Relaxed structures: Ga4Al2P3As3

A uniaxial stress strained Ga4Al2P3As3 along [010]. Positive strain is tensile. Indices refer to the conventional cell of the ordered crystal (Cm). The atoms and the rest of the lattice relaxed, so that the only stress is the imposed one.

Ga4Al2P3As3 (Cm), +1% uniaxial strain along [010], relaxed in PBE (VASP):
{"group": "Cm", "cell": {"a": 14.72, "b": 4.008, "c": 9.451, "beta": 105.93}, "sites": [["Al", "2a", 0.2228, 0, 0.4436], ["Al", "2a", 0.3875, 0.5, 0.771], ["As", "2a", 0.264, 0.5, 0.9031], ["As", "2a", 0.4316, 0, 0.2404], ["As", "2a", 0.4864, 0, 0.8433], ["Ga", "2a", 0.0596, 0.5, 0.1142], ["Ga", "2a", 0.1114, 0.5, 0.7134], ["Ga", "2a", 0.2743, 0, 0.0593], ["Ga", "2a", 0.4453, 0.5, 0.3975], ["P", "2a", 0.0994, 0, 0.5673], ["P", "2a", 0.1529, 0, 0.1834], ["P", "2a", 0.3168, 0.5, 0.5115]]}

Ga4Al2P3As3 (Cm), +2% uniaxial strain along [010], relaxed in PBE (VASP):
{"group": "Cm", "cell": {"a": 14.694, "b": 4.047, "c": 9.431, "beta": 106.02}, "sites": [["Al", "2a", 0.2227, 0, 0.4433], ["Al", "2a", 0.3875, 0.5, 0.7706], ["As", "2a", 0.2646, 0.5, 0.9044], ["As", "2a", 0.432, 0, 0.2417], ["As", "2a", 0.4856, 0, 0.8422], ["Ga", "2a", 0.0595, 0.5, 0.1138], ["Ga", "2a", 0.1117, 0.5, 0.7136], ["Ga", "2a", 0.2745, 0, 0.0594], ["Ga", "2a", 0.4455, 0.5, 0.3976], ["P", "2a", 0.0999, 0, 0.5685], ["P", "2a", 0.1522, 0, 0.1825], ["P", "2a", 0.3162, 0.5, 0.5105]]}

Ga4Al2P3As3 (Cm), +3% uniaxial strain along [010], relaxed in PBE (VASP):
{"group": "Cm", "cell": {"a": 14.666, "b": 4.087, "c": 9.41, "beta": 106.12}, "sites": [["Al", "2a", 0.2227, 0, 0.4429], ["Al", "2a", 0.3875, 0.5, 0.7702], ["As", "2a", 0.2651, 0.5, 0.9057], ["As", "2a", 0.4325, 0, 0.243], ["As", "2a", 0.4849, 0, 0.841], ["Ga", "2a", 0.0594, 0.5, 0.1134], ["Ga", "2a", 0.112, 0.5, 0.7138], ["Ga", "2a", 0.2747, 0, 0.0596], ["Ga", "2a", 0.4457, 0.5, 0.3978], ["P", "2a", 0.1004, 0, 0.5696], ["P", "2a", 0.1516, 0, 0.1816], ["P", "2a", 0.3155, 0.5, 0.5094]]}

Ga4Al2P3As3 (Cm), +3% uniaxial strain along [010], other dimensions held, relaxed in PBE (VASP):
{"group": "Cm", "cell": {"a": 14.747, "b": 4.087, "c": 9.472, "beta": 105.85}, "sites": [["Al", "2a", 0.2228, 0, 0.4431], ["Al", "2a", 0.3875, 0.5, 0.7703], ["As", "2a", 0.2646, 0.5, 0.9047], ["As", "2a", 0.4321, 0, 0.2422], ["As", "2a", 0.4852, 0, 0.8419], ["Ga", "2a", 0.0596, 0.5, 0.1136], ["Ga", "2a", 0.1118, 0.5, 0.7137], ["Ga", "2a", 0.2748, 0, 0.0593], ["Ga", "2a", 0.4457, 0.5, 0.3976], ["P", "2a", 0.0999, 0, 0.5688], ["P", "2a", 0.1522, 0, 0.1824], ["P", "2a", 0.3159, 0.5, 0.5104]]}
